Relaxed structures: LiPtPd2

In LiPtPd2, a fraction x of the Li atoms was replaced by Al. Every composition used one cell of 12 atoms with 3 of these sites, and the atoms and the lattice relaxed.

LiPtPd2 (Cmmm), relaxed in r2SCAN (our DFT code):
{"group": "Cmmm", "cell": {"a": 5.466, "b": 5.472, "c": 3.803}, "sites": [["Li", "2a", 0, 0, 0], ["Pd", "4f", 0.25, 0.25, 0.5], ["Pt", "2b", 0, 0.5, 0]]}

LiPtPd2 (Cmmm), relaxed in PBEsol (our DFT code):
{"group": "Cmmm", "cell": {"a": 5.418, "b": 5.425, "c": 3.785}, "sites": [["Li", "2a", 0, 0, 0], ["Pd", "4f", 0.25, 0.25, 0.5], ["Pt", "2b", 0, 0.5, 0]]}

LiPtPd2 (Cmmm), relaxed in r2SCAN+SOC (our DFT code):
{"group": "Cmmm", "cell": {"a": 5.477, "b": 5.484, "c": 3.785}, "sites": [["Li", "2a", 0, 0, 0], ["Pd", "4f", 0.25, 0.25, 0.5], ["Pt", "2b", 0, 0.5, 0]]}

LiPtPd2 (started in Cmmm), relaxed in r2SCAN-L (VASP):
{"group": "C2/m", "cell": {"a": 5.505, "b": 5.506, "c": 3.838, "beta": 90.05}, "sites": [["Li", "2a", 0, 0, 0], ["Pd", "4f", 0.25, 0.25, 0.5], ["Pt", "2b", 0, 0.5, 0]]}

LiPtPd2 (started in Cmmm), relaxed in HSE06 (our DFT code):
{"group": "C2/m", "cell": {"a": 5.574, "b": 5.571, "c": 3.676, "beta": 90.05}, "sites": [["Li", "2a", 0, 0, 0], ["Pd", "4f", 0.25, 0.25, 0.5], ["Pt", "2b", 0, 0.5, 0]]}

LiPtPd2 (started in Cmmm), relaxed in HISS (our DFT code):
{"group": "C2/m", "cell": {"a": 5.604, "b": 5.605, "c": 3.637, "beta": 90.04}, "sites": [["Li", "2a", 0, 0, 0], ["Pd", "4f", 0.25, 0.25, 0.5], ["Pt", "2b", 0, 0.5, 0]]}

Li2AlPt3Pd6 (C2/m), relaxed in PBEsol (our DFT code):
{"group": "C2/m", "cell": {"a": 9.382, "b": 5.433, "c": 6.637, "beta": 90.27}, "sites": [["Al", "2a", 0, 0, 0], ["Li", "4i", 0.1649, 0.5, 0.6658], ["Pd", "4e", 0.25, 0.25, 0], ["Pd", "8j", 0.0859, 0.2489, 0.3333], ["Pt", "2b", 0, 0.5, 0], ["Pt", "4i", 0.1628, 0, 0.6712]]}

Li2AlPt3Pd6 (C2/m), relaxed in r2SCAN+SOC (our DFT code):
{"group": "C2/m", "cell": {"a": 9.414, "b": 5.484, "c": 6.679, "beta": 90.78}, "sites": [["Al", "2a", 0, 0, 0], ["Li", "4i", 0.1645, 0.5, 0.666], ["Pd", "4e", 0.25, 0.25, 0], ["Pd", "8j", 0.0863, 0.2486, 0.3331], ["Pt", "2b", 0, 0.5, 0], ["Pt", "4i", 0.1623, 0, 0.6717]]}

Li2AlPt3Pd6 (C2/m), relaxed in r2SCAN-L (VASP):
{"group": "C2/m", "cell": {"a": 9.509, "b": 5.504, "c": 6.732, "beta": 90.21}, "sites": [["Al", "2a", 0, 0, 0], ["Li", "4i", 0.1641, 0.5, 0.6634], ["Pd", "4e", 0.25, 0.25, 0], ["Pd", "8j", 0.0865, 0.2485, 0.3329], ["Pt", "2b", 0, 0.5, 0], ["Pt", "4i", 0.1618, 0, 0.6726]]}

Li2AlPt3Pd6 (C2/m), relaxed in HSE06 (our DFT code):
{"group": "C2/m", "cell": {"a": 9.332, "b": 5.538, "c": 6.684, "beta": 92.29}, "sites": [["Al", "2a", 0, 0, 0], ["Li", "4i", 0.1637, 0.5, 0.6664], ["Pd", "4e", 0.25, 0.25, 0], ["Pd", "8j", 0.0871, 0.2482, 0.3326], ["Pt", "2b", 0, 0.5, 0], ["Pt", "4i", 0.1613, 0, 0.6728]]}

Li2AlPt3Pd6 (C2/m), relaxed in HISS (our DFT code):
{"group": "C2/m", "cell": {"a": 9.302, "b": 5.552, "c": 6.683, "beta": 92.83}, "sites": [["Al", "2a", 0, 0, 0], ["Li", "4i", 0.1632, 0.5, 0.6667], ["Pd", "4e", 0.25, 0.25, 0], ["Pd", "8j", 0.0875, 0.248, 0.3323], ["Pt", "2b", 0, 0.5, 0], ["Pt", "4i", 0.1606, 0, 0.6734]]}

LiAl2Pt3Pd6 (C2/m), relaxed in PBEsol (our DFT code):
{"group": "C2/m", "cell": {"a": 9.446, "b": 5.422, "c": 6.67, "beta": 90.4}, "sites": [["Al", "4i", 0.1677, 0.5, 0.8272], ["Li", "2c", 0, 0, 0.5], ["Pd", "4f", 0.25, 0.25, 0.5], ["Pd", "8j", 0.0806, 0.251, 0.1664], ["Pt", "2d", 0, 0.5, 0.5], ["Pt", "4i", 0.1717, 0, 0.8406]]}

LiAl2Pt3Pd6 (C2/m), relaxed in r2SCAN+SOC (our DFT code):
{"group": "C2/m", "cell": {"a": 9.494, "b": 5.456, "c": 6.709, "beta": 90.31}, "sites": [["Al", "4i", 0.1679, 0.5, 0.8266], ["Li", "2c", 0, 0, 0.5], ["Pd", "4f", 0.25, 0.25, 0.5], ["Pd", "8j", 0.0798, 0.2511, 0.1666], ["Pt", "2d", 0, 0.5, 0.5], ["Pt", "4i", 0.1728, 0, 0.8422]]}

LiAl2Pt3Pd6 (C2/m), relaxed in HSE06 (our DFT code):
{"group": "C2/m", "cell": {"a": 9.408, "b": 5.499, "c": 6.712, "beta": 91.24}, "sites": [["Al", "4i", 0.1689, 0, 0.1734], ["Li", "2d", 0, 0.5, 0.5], ["Pd", "4f", 0.25, 0.25, 0.5], ["Pd", "8j", 0.0789, 0.2489, 0.8333], ["Pt", "2c", 0, 0, 0.5], ["Pt", "4i", 0.1739, 0.5, 0.1565]]}

AlPtPd2 (C2/m), relaxed in r2SCAN (our DFT code):
{"group": "C2/m", "cell": {"a": 5.452, "b": 5.455, "c": 3.918, "beta": 90.04}, "sites": [["Al", "2a", 0, 0, 0], ["Pd", "4f", 0.25, 0.25, 0.5], ["Pt", "2b", 0, 0.5, 0]]}

AlPtPd2 (C2/m), relaxed in PBEsol (our DFT code):
{"group": "C2/m", "cell": {"a": 5.429, "b": 5.431, "c": 3.89, "beta": 90.04}, "sites": [["Al", "2a", 0, 0, 0], ["Pd", "4f", 0.25, 0.25, 0.5], ["Pt", "2b", 0, 0.5, 0]]}

AlPtPd2 (C2/m), relaxed in r2SCAN+SOC (our DFT code):
{"group": "C2/m", "cell": {"a": 5.46, "b": 5.462, "c": 3.904, "beta": 90.02}, "sites": [["Al", "2a", 0, 0, 0], ["Pd", "4f", 0.25, 0.25, 0.5], ["Pt", "2b", 0, 0.5, 0]]}

AlPtPd2 (C2/m), relaxed in HSE06 (our DFT code):
{"group": "C2/m", "cell": {"a": 5.483, "b": 5.485, "c": 3.864, "beta": 90.02}, "sites": [["Al", "2a", 0, 0, 0], ["Pd", "4f", 0.25, 0.25, 0.5], ["Pt", "2b", 0, 0.5, 0]]}

AlPtPd2 (C2/m), relaxed in HISS (our DFT code):
{"group": "C2/m", "cell": {"a": 5.476, "b": 5.478, "c": 3.854, "beta": 90.01}, "sites": [["Al", "2a", 0, 0, 0], ["Pd", "4f", 0.25, 0.25, 0.5], ["Pt", "2b", 0, 0.5, 0]]}
